Relaxed structures: Nb2TiSnS8

In Nb2TiSnS8, a fraction x of the Nb atoms was replaced by Ta. Every composition used one cell of 12 atoms with 2 of these sites, and the atoms and the lattice relaxed.

Nb2TiSnS8 (P-1), relaxed in rev-vdW-DF2 (CP2K):
{"group": "P-1", "cell": {"a": 6.69, "b": 6.719, "c": 7.077, "alpha": 105.34, "beta": 105.28, "gamma": 115.53}, "sites": [["Nb", "1e", 0.5, 0.5, 0], ["Nb", "1h", 0.5, 0.5, 0.5], ["S", "2i", 0.0494, 0.3036, 0.3211], ["S", "2i", 0.0495, 0.3033, 0.8558], ["S", "2i", 0.4576, 0.2028, 0.1648], ["S", "2i", 0.479, 0.2196, 0.6744], ["Sn", "1b", 0, 0, 0.5], ["Ti", "1a", 0, 0, 0]]}

TaNbTiSnS8 (P-1), relaxed in rVV10 (our DFT code):
{"group": "P-1", "cell": {"a": 6.765, "b": 6.776, "c": 7.169, "alpha": 105.29, "beta": 105.44, "gamma": 115.39}, "sites": [["Nb", "1h", 0.5, 0.5, 0.5], ["S", "2i", 0.0519, 0.3001, 0.3224], ["S", "2i", 0.0542, 0.3032, 0.8562], ["S", "2i", 0.4582, 0.2063, 0.1643], ["S", "2i", 0.477, 0.2226, 0.6762], ["Sn", "1b", 0, 0, 0.5], ["Ta", "1e", 0.5, 0.5, 0], ["Ti", "1a", 0, 0, 0]]}

TaNbTiSnS8 (P-1), relaxed in HSE06+D3(BJ) (our DFT code):
{"group": "P-1", "cell": {"a": 6.554, "b": 6.582, "c": 6.9, "alpha": 105.04, "beta": 105.57, "gamma": 115.65}, "sites": [["Nb", "1h", 0.5, 0.5, 0.5], ["S", "2i", 0.0445, 0.2994, 0.3245], ["S", "2i", 0.0464, 0.3035, 0.8511], ["S", "2i", 0.4585, 0.2009, 0.1637], ["S", "2i", 0.4745, 0.2131, 0.6728], ["Sn", "1b", 0, 0, 0.5], ["Ta", "1e", 0.5, 0.5, 0], ["Ti", "1a", 0, 0, 0]]}

TaNbTiSnS8 (P-1), relaxed in rev-vdW-DF2 (CP2K):
{"group": "P-1", "cell": {"a": 6.714, "b": 6.729, "c": 7.081, "alpha": 105.2, "beta": 105.37, "gamma": 115.71}, "sites": [["Nb", "1h", 0.5, 0.5, 0.5], ["S", "2i", 0.0499, 0.302, 0.3214], ["S", "2i", 0.054, 0.3058, 0.8573], ["S", "2i", 0.4586, 0.2057, 0.1634], ["S", "2i", 0.4798, 0.2225, 0.6779], ["Sn", "1b", 0, 0, 0.5], ["Ta", "1e", 0.5, 0.5, 0], ["Ti", "1a", 0, 0, 0]]}

Ta2TiSnS8 (P-1), relaxed in rVV10 (our DFT code):
{"group": "P-1", "cell": {"a": 6.765, "b": 6.78, "c": 7.178, "alpha": 105.46, "beta": 105.29, "gamma": 115.33}, "sites": [["S", "2i", 0.0549, 0.3027, 0.3232], ["S", "2i", 0.0549, 0.3022, 0.856], ["S", "2i", 0.4595, 0.2079, 0.1665], ["S", "2i", 0.4783, 0.2246, 0.6754], ["Sn", "1b", 0, 0, 0.5], ["Ta", "1e", 0.5, 0.5, 0], ["Ta", "1h", 0.5, 0.5, 0.5], ["Ti", "1a", 0, 0, 0]]}

Ta2TiSnS8 (P-1), relaxed in HSE06+D3(BJ) (our DFT code):
{"group": "P-1", "cell": {"a": 6.554, "b": 6.585, "c": 6.911, "alpha": 105.24, "beta": 105.26, "gamma": 115.71}, "sites": [["S", "2i", 0.0465, 0.3018, 0.3248], ["S", "2i", 0.0465, 0.3018, 0.8496], ["S", "2i", 0.4593, 0.202, 0.1652], ["S", "2i", 0.4753, 0.2144, 0.6723], ["Sn", "1b", 0, 0, 0.5], ["Ta", "1e", 0.5, 0.5, 0], ["Ta", "1h", 0.5, 0.5, 0.5], ["Ti", "1a", 0, 0, 0]]}

Ta2TiSnS8 (P-1), relaxed in rev-vdW-DF2 (CP2K):
{"group": "P-1", "cell": {"a": 6.712, "b": 6.732, "c": 7.084, "alpha": 105.33, "beta": 105.23, "gamma": 115.69}, "sites": [["S", "2i", 0.0544, 0.3053, 0.3231], ["S", "2i", 0.0545, 0.3049, 0.8572], ["S", "2i", 0.4601, 0.2081, 0.1668], ["S", "2i", 0.481, 0.2252, 0.6763], ["Sn", "1b", 0, 0, 0.5], ["Ta", "1e", 0.5, 0.5, 0], ["Ta", "1h", 0.5, 0.5, 0.5], ["Ti", "1a", 0, 0, 0]]}
